Computed properties of Mg4Co (I4/m)

The starting structure is a calculated one from the Alexandria database (agm003193453).

Structure relaxed by r2SCAN in our DFT code. Also run on that structure: PBEsol+SOC (VASP). Relaxed separately: the hybrid HSE06 (our DFT code) and PBEsol (our DFT code).

Computing times, on virtual CPUs of a shared AMD EPYC server
Method | k-points | One run
r2SCAN (our DFT code) | 12×12×12 | 1.7 min on 1 CPU
r2SCAN (VASP) | 12×12×12 | not given
PBEsol (our DFT code) | 12×12×12 | 61 s on 1 CPU
PBEsol+SOC (VASP) | 12×12×12 | not given
r2SCAN (our DFT code, second run) | 12×12×12 | 48 s on 1 CPU
HSE12s (our DFT code) | 10×10×10 | 76 s on 8 CPUs
HSE06 (our DFT code) | 10×10×10 | 43 s on 8 CPUs
PBEsol+DMFT (w2dynamics) | 12×12×12 | not given
One run is the wall time to compute the 5-atom cell from scratch, at fixed geometry with those k-points, plus any analysis of its bands, orbitals and charges, which differs between methods. DMFT's k-points and times are for primitive cells, which can have fewer atoms, and one run covers its bands and all the iterations of its loop.

The properties listed below are for a state with no moment on Co. HSE06 tends to make a metal's bands too wide and its moments too large, so a GGA is often nearer to measurement. The density of states is a broadened average over interpolated bands, and can be 20% or more from the value at the Fermi level itself.

Property | Method and value
Formation energy (eV/atom) | r2SCAN gives 0.121, HSE06 gives 0.166, PBEsol gives 0.073
Volume per atom (Å³) | r2SCAN gives 18.36, HSE06 gives 18.42, PBEsol gives 18.29
Bulk modulus (GPa) | PBEsol gives 50
Density of states at E_F (states/eV per atom) | r2SCAN gives 0.31, HSE06 gives 0.22, PBEsol gives 0.40, PBEsol+SOC gives 0.42
Shear modulus (GPa) | PBEsol gives 35
Debye temperature from elasticity (K) | PBEsol gives 439

It has no band gap in r2SCAN. It has none in HSE12s or HSE06 either. The force field EAM disagrees on the volume per atom, giving 20.33 Å³. The machine-learned potential SevenNet-l3i5 disagrees on the Debye temperature from elasticity, giving 277 K. Dynamical mean-field theory (PBEsol+DMFT in w2dynamics; U = 7.3 eV and J = 0.88 eV on Co d) describes the paramagnet at 600 K. Such results depend on U and J. The paramagnet is a Fermi liquid. It has a mass enhancement of 1.4 and no large unscreened d moment.

At 0 K, r2SCAN finds no imaginary vibration at the zone centre, though the machine-learned potential SevenNet-l3i5 finds it unstable, with imaginary vibration in a supercell of 40 atoms (down to 32i cm⁻¹). In r2SCAN it is unstable against its elements.

The crystal is tetragonal (I4/m). Its primitive cell in fractional coordinates:
a, b, c = 5.646, 5.646, 5.646 Å; α, β, γ = 94.37°, 94.37°, 147.95°
Mg 0.2357 0.4232 0.6589
Mg 0.7643 0.5768 0.3411
Mg 0.5768 0.2357 0.8126
Mg 0.4232 0.7643 0.1874
Co 0 0 0